Relaxed structures: Hf3S2Se2Te2

In a sheet of Hf3S2Se2Te2, one Te atom in 6 was replaced by P, As or Bi. All runs used one cell of 27 atoms, in which the atoms and the in-plane lattice relaxed.

A sheet of Hf3S2Se2Te2, relaxed in r2SCAN (VASP):
27
Lattice="2.1284 -11.1664 0 8.5914 7.4236 0 0 0 16.8415" pbc="T T F"
Te 9.339 -2.077 6.539
Te 8.629 1.645 6.539
Te 7.92 5.367 6.539
Se 6.352 -4.575 6.84
Se 5.642 -0.853 6.84
Se 4.933 2.869 6.84
S 3.597 -7.029 7.163
S 2.887 -3.307 7.163
S 2.178 0.415 7.163
Hf 1.419 -7.444 8.421
Hf 7.834 -6.222 8.384
Hf 0.709 -3.722 8.421
Hf 7.124 -2.499 8.384
Hf 0 0 8.421
Hf 6.415 1.223 8.384
Hf 4.305 -4.965 8.457
Hf 3.596 -1.243 8.457
Hf 2.886 2.479 8.457
S 8.542 -4.158 9.679
S 7.832 -0.436 9.679
S 7.123 3.286 9.679
Se 5.787 -6.612 10.002
Se 5.078 -2.89 10.002
Se 4.368 0.833 10.002
Te 2.8 -9.11 10.303
Te 2.09 -5.388 10.303
Te 1.381 -1.665 10.303

A sheet of Hf3S2Se2Te2, relaxed in PBEsol (VASP):
27
Lattice="2.0563 -10.7884 0 8.4922 7.2089 0 0 0 16.8415" pbc="T T F"
Te 9.172 -1.979 6.503
Te 8.486 1.618 6.503
Te 7.801 5.214 6.503
Se 6.249 -4.399 6.81
Se 5.564 -0.803 6.81
Se 4.878 2.793 6.81
S 3.497 -6.787 7.109
S 2.812 -3.191 7.109
S 2.126 0.405 7.109
Hf 1.371 -7.192 8.421
Hf 7.693 -5.987 8.41
Hf 4.227 -4.785 8.431
Hf 0.685 -3.596 8.421
Hf 7.007 -2.391 8.41
Hf 3.541 -1.188 8.431
Hf 0 0 8.421
Hf 6.322 1.205 8.41
Hf 2.856 2.408 8.431
S 8.422 -3.985 9.732
S 7.737 -0.389 9.732
S 7.051 3.207 9.732
Se 5.67 -6.373 10.032
Se 4.985 -2.777 10.032
Se 4.299 0.819 10.032
Te 2.748 -8.793 10.339
Te 2.062 -5.197 10.339
Te 1.377 -1.601 10.339

P substituting for Te in a sheet of Hf3S2Se2Te2, 1 in 6, relaxed in r2SCAN (VASP):
27
Lattice="2.0953 -10.9926 0 8.5955 7.3343 0 0 0 16.8415" pbc="T T F"
Te 9.269 -2.031 6.492
Te 8.614 1.628 6.538
Te 7.911 5.319 6.538
Se 6.339 -4.483 6.853
Se 5.643 -0.828 6.853
Se 4.916 2.836 6.853
S 3.573 -6.869 7.109
S 2.192 0.374 7.109
S 2.858 -3.253 7.169
Hf 7.782 -6.124 8.41
Hf 0.7 -3.664 8.445
Hf 7.115 -2.441 8.446
Hf 6.38 1.229 8.41
Hf 2.144 -10.898 8.468
Hf 4.871 -8.565 8.494
Hf 1.476 -7.398 8.468
Hf 4.296 -4.887 8.459
Hf 3.594 -1.204 8.459
S 8.546 -4.073 9.705
S 7.845 -0.397 9.705
S 7.133 3.258 9.72
P 2.78 -8.964 9.895
Se 5.739 -6.512 10.03
Se 5.055 -2.834 10.033
Se 4.338 0.838 10.03
Te 2.087 -5.32 10.335
Te 1.381 -1.614 10.335

P substituting for Te in a sheet of Hf3S2Se2Te2, 1 in 6, relaxed in PBEsol (VASP):
27
Lattice="2.0601 -10.8084 0 8.4459 7.2104 0 0 0 16.8415" pbc="T T F"
Te 9.096 -2 6.493
Te 8.457 1.596 6.534
Te 7.764 5.23 6.534
Se 6.25 -4.404 6.836
Se 5.565 -0.811 6.836
Se 4.845 2.79 6.833
S 3.506 -6.756 7.069
S 2.805 -3.199 7.125
S 2.148 0.367 7.069
Hf 7.648 -6.021 8.432
Hf 4.218 -4.806 8.436
Hf 0.688 -3.603 8.445
Hf 3.527 -1.185 8.436
Hf 6.27 1.207 8.432
Hf 2.102 -10.725 8.464
Hf 4.795 -8.42 8.471
Hf 1.443 -7.268 8.464
Hf 6.992 -2.401 8.467
S 8.403 -4.008 9.749
S 7.713 -0.387 9.749
S 7.016 3.204 9.761
P 2.745 -8.811 9.909
Se 5.625 -6.408 10.047
Se 4.947 -2.791 10.049
Se 4.247 0.822 10.047
Te 2.066 -5.23 10.337
Te 1.371 -1.582 10.337

As substituting for Te in a sheet of Hf3S2Se2Te2, 1 in 6, relaxed in r2SCAN (VASP):
27
Lattice="2.0976 -11.005 0 8.6025 7.3421 0 0 0 16.8415" pbc="T T F"
Te 9.284 -2.032 6.497
Te 8.626 1.632 6.538
Te 7.922 5.324 6.538
Se 6.344 -4.49 6.845
Se 5.646 -0.828 6.845
Se 4.924 2.839 6.845
S 3.573 -6.885 7.115
S 2.189 0.38 7.115
S 2.861 -3.256 7.164
Hf 7.791 -6.129 8.404
Hf 0.702 -3.668 8.44
Hf 7.12 -2.444 8.432
Hf 6.389 1.228 8.404
Hf 2.132 -10.931 8.457
Hf 4.898 -8.57 8.481
Hf 1.458 -7.392 8.457
Hf 4.3 -4.891 8.452
Hf 3.598 -1.206 8.452
S 8.545 -4.08 9.701
S 7.843 -0.4 9.701
S 7.137 3.261 9.711
As 2.781 -8.974 10.035
Se 5.749 -6.515 10.022
Se 5.06 -2.837 10.023
Se 4.347 0.837 10.022
Te 2.091 -5.325 10.332
Te 1.384 -1.616 10.332

As substituting for Te in a sheet of Hf3S2Se2Te2, 1 in 6, relaxed in PBEsol (VASP):
27
Lattice="2.062 -10.8184 0 8.4524 7.2168 0 0 0 16.8415" pbc="T T F"
Te 9.111 -2.001 6.496
Te 8.467 1.6 6.534
Te 7.774 5.233 6.534
Se 6.254 -4.411 6.827
Se 5.567 -0.81 6.827
Se 4.853 2.793 6.826
S 3.505 -6.769 7.074
S 2.807 -3.202 7.119
S 2.144 0.372 7.074
Hf 7.657 -6.024 8.426
Hf 4.222 -4.809 8.429
Hf 0.69 -3.606 8.442
Hf 3.532 -1.187 8.429
Hf 6.278 1.206 8.426
Hf 2.091 -10.755 8.454
Hf 4.819 -8.424 8.457
Hf 1.425 -7.261 8.454
Hf 6.997 -2.403 8.452
S 8.401 -4.012 9.744
S 7.711 -0.391 9.744
S 7.019 3.206 9.752
Se 5.633 -6.41 10.039
Se 4.953 -2.793 10.039
Se 4.255 0.82 10.039
As 2.747 -8.819 10.051
Te 2.07 -5.233 10.335
Te 1.374 -1.585 10.335

Bi substituting for Te in a sheet of Hf3S2Se2Te2, 1 in 6, relaxed in r2SCAN (VASP):
27
Lattice="2.0986 -11.0101 0 8.6424 7.3524 0 0 0 16.8415" pbc="T T F"
Te 9.327 -2.026 6.483
Te 8.667 1.666 6.543
Te 7.972 5.309 6.543
Se 6.352 -4.5 6.823
Se 5.65 -0.819 6.823
Se 4.97 2.849 6.826
S 3.578 -6.907 7.122
S 2.185 0.399 7.122
S 2.861 -3.258 7.175
Hf 4.973 -8.561 8.417
Hf 7.825 -6.12 8.39
Hf 4.319 -4.888 8.446
Hf 10.732 -3.633 8.378
Hf 7.137 -2.443 8.389
Hf 3.617 -1.206 8.446
Hf 10.043 -0.014 8.378
Hf 6.424 1.229 8.39
Hf 0.7 -3.67 8.46
S 8.563 -4.064 9.673
S 7.867 -0.411 9.673
S 7.161 3.267 9.702
Se 5.781 -6.507 10.001
Se 5.087 -2.834 10.003
Se 4.381 0.838 10.001
Te 2.107 -5.37 10.335
Te 1.383 -1.572 10.335
Bi 2.809 -8.973 10.485

Bi substituting for Te in a sheet of Hf3S2Se2Te2, 1 in 6, relaxed in PBEsol (VASP):
27
Lattice="2.0604 -10.81 0 8.4727 7.2163 0 0 0 16.8415" pbc="T T F"
Te 9.131 -1.994 6.474
Te 8.477 1.636 6.536
Te 7.798 5.201 6.536
Se 6.248 -4.419 6.808
Se 5.558 -0.799 6.808
Se 4.894 2.8 6.805
S 3.502 -6.774 7.07
S 2.798 -3.201 7.129
S 2.138 0.381 7.07
Hf 7.681 -6.005 8.419
Hf 4.232 -4.798 8.429
Hf 10.524 -3.581 8.369
Hf 6.999 -2.4 8.407
Hf 3.544 -1.188 8.429
Hf 9.843 -0.006 8.369
Hf 6.308 1.202 8.419
Hf 2.826 2.406 8.368
Hf 0.695 -3.602 8.472
S 8.41 -3.984 9.725
S 7.728 -0.408 9.725
S 7.025 3.206 9.752
Se 5.643 -6.407 10.02
Se 4.975 -2.786 10.025
Se 4.264 0.827 10.02
Te 2.083 -5.269 10.348
Te 1.372 -1.541 10.348
Bi 2.77 -8.808 10.482
